Relaxed structures: LaNiSi

Films of LaNiSi with (110) faces were cut to different thicknesses. Each has the bulk's composition, and bare surfaces. Indices refer to the conventional cell of the ordered crystal (I41md). The in-plane lattice was held at the bulk's, and all atoms relaxed.

The (110) surface of LaNiSi (I41md), 4.4 Å film, relaxed in PBE (Quantum ESPRESSO):
9
Lattice="5.9257 0 0 -2.9628 7.0097 0 0 0 15.9623" pbc="T T F"
La 2.922 6.93 6.427
Si 0.003 5.891 6.659
Ni 2.822 1.1 7.224
Si 4.444 2.501 7.981
La 1.481 3.625 7.981
Ni -1.481 4.742 7.981
Ni 0.141 1.1 8.739
Si 2.96 5.891 9.303
La 0.041 6.93 9.535

The (110) surface of LaNiSi (I41md), 5.9 Å film, relaxed in PBE (Quantum ESPRESSO):
12
Lattice="5.9257 0 0 -2.9628 7.0097 0 0 0 17.4434" pbc="T T F"
La 2.861 6.992 6.596
Si -0.097 5.862 6.671
Ni 3.085 1.082 6.811
La 1.543 3.529 7.902
Si 4.497 2.44 7.989
Ni -1.519 4.733 8.039
Ni -0.037 1.229 9.405
La 3.024 0.024 9.542
Si 3.016 5.945 9.454
Ni 1.603 4.587 10.633
Si 1.385 2.357 10.773
La 4.342 3.487 10.847

The (110) surface of LaNiSi (I41md), 7.4 Å film, relaxed in PBE (Quantum ESPRESSO):
15
Lattice="5.9257 0 0 -2.9628 7.0097 0 0 0 18.9246" pbc="T T F"
Si -0.126 5.862 6.619
La 2.831 6.979 6.646
Ni 3.156 1.084 6.733
La 1.55 3.523 7.93
Ni -1.562 4.716 7.944
Si 4.513 2.439 8.033
La 2.963 0.005 9.462
Ni 0 1.259 9.462
Si 2.963 5.871 9.462
Si 1.413 2.439 10.891
La 4.375 3.523 10.995
Ni 1.562 4.716 10.981
Ni 2.77 1.084 12.191
Si 0.126 5.862 12.305
La -2.831 6.979 12.279
